Relaxed structures: Hf2ZrTiO8

In Hf2ZrTiO8, a fraction x of the Hf atoms was replaced by Ge. Every composition used one cell of 12 atoms with 2 of these sites, and the atoms and the lattice relaxed.

Ge2ZrTiO8 (P2), unstable to distortion according to a learned potential, relaxed in PBE (VASP):
{"group": "P2", "cell": {"a": 5.423, "b": 5.438, "c": 5.584, "beta": 118.82}, "sites": [["Ge", "1b", 0, 0.257, 0.5], ["Ge", "1c", 0.5, 0.4841, 0], ["O", "2e", 0.194, 0.0176, 0.4045], ["O", "2e", 0.2064, 0.2501, 0.9086], ["O", "2e", 0.2859, 0.7443, 0.0701], ["O", "2e", 0.2928, 0.4913, 0.6032], ["Ti", "1a", 0, 0.9964, 0], ["Zr", "1d", 0.5, 0.7559, 0.5]]}
